Crystal record: Cs3V2O2F7 (C2/c)

The starting structure is Materials Project mp-1226167.

VASP relaxed the atoms and the lattice in PBE+U, with PBE PAW potentials (O, F, V_pv, Cs_sv), a 520 eV cutoff, Gaussian smearing of 0.05 eV, U = 3.25 eV on V d and 4×4×2 k-points along the computed cell's own vectors. r2SCAN was run once at that geometry, with no U, from the same starting spins. The spins are collinear and spin–orbit coupling is left out, so no moment has an orbital part. An atom's moment is the part within a sphere round it, so the atoms' moments needn't add up to the cell's. In a test, such moments on V to Ni lay typically 0.2 to 0.4 μB from measured ordered moments. In a test, a search of spin orders like the one below ended with antiparallel spins for three in four known antiferromagnets, and with parallel ones for seven in eight ferromagnets.

Computing times, on virtual CPUs of a shared Intel Xeon server
Method | k-points | Work | Runs | Total CPU time
PBE+U (VASP) | 4×4×2 | 1 cell of 28 atoms, relaxed | 5 | 6.6 h
r2SCAN (VASP) | 4×4×2 | 1 cell of 28 atoms, fixed geometry | 1 | 3.7 h
A total includes any relaxation, mostly from another method's geometry, and further runs for band edges, spin states, other properties or references, whose cells and meshes can differ.

The PBE+U formation energy is against the pure elements, each relaxed by the same method but with no U on V. It includes the fitted corrections of Wang et al. (2021) that the Materials Project uses: −0.687 eV for each O, −0.462 eV for each F and −1.700 eV for each V. In a test on known compounds, such values lay typically 0.05 eV per atom from measured enthalpies, and over 0.18 in one case of ten. It doesn't show whether the crystal is stable against other compounds.

Property | Method and value
Net spin moment of the 28-atom cell | PBE+U gives 4.00 μB, r2SCAN gives 4.00 μB
Formation energy | PBE+U gives −3.020 eV/atom
Volume | PBE+U gives 19.88 Å³ per atom

In PBE+U the state given has parallel spins, and a gap at the computed k-points. Its spins started with sizes of 3 μB on V. The crystal was first relaxed from a start with parallel spins, and two other patterns of signs were then tried at that geometry. The first state is the one given. The nearest other had antiparallel spins that cancel, and lay within 1 meV per atom of V of it, above or below. So small a difference leaves the true order open. The relaxation kept the symmetry of the atoms and their starting spins. Any distortions of under 0.02 Å were then averaged out.

The crystal is monoclinic (C2/c). Its 28-atom cell in extended XYZ format, in Å:
28
Lattice="3.2257 -5.5804 0.0013 3.2257 5.5804 0.0013 -0.1522 0 15.4587" pbc="T T T"
O 4.978 0.784 13.956
O 1.321 -0.784 1.505
O 5.054 -0.784 6.227
O 1.245 0.784 9.235
F 5.155 0.795 3.936
F 1.22 0.795 3.796
F 3.188 4.155 3.866
F 1.144 -0.795 11.525
F 5.079 -0.795 11.665
F 3.112 -4.155 11.595
F 1.348 0.72 13.898
F 3.163 3.911 13.959
F 4.952 -0.72 1.564
F 3.136 -3.911 1.502
F 1.424 -0.72 6.168
F 3.239 -3.911 6.23
F 4.875 0.72 9.293
F 3.06 3.911 9.231
V 0.034 0.034 10.076
V 6.266 -0.034 5.385
V 0.11 -0.034 2.347
V 6.19 0.034 13.114
Cs 3.112 1.858 11.595
Cs 3.188 -1.858 3.866
Cs 3.139 1.851 6.76
Cs 3.16 -1.851 8.701
Cs 3.063 -1.851 14.49
Cs 3.236 1.851 0.972

Spin moments in μB, in the same order of atoms:
PBE+U: −0.11 −0.11 −0.11 −0.11 0.00 0.00 0.00 0.00 0.00 0.00 0.01 0.01 0.01 0.01 0.01 0.01 0.01 0.01 1.06 1.06 1.06 1.06 0.00 0.00 0.00 0.00 0.00 0.00
r2SCAN: −0.14 −0.14 −0.14 −0.14 0.01 0.01 0.01 0.01 0.01 0.01 0.02 0.02 0.02 0.02 0.02 0.02 0.02 0.02 1.06 1.06 1.06 1.06 0.00 0.00 0.00 0.00 0.00 0.00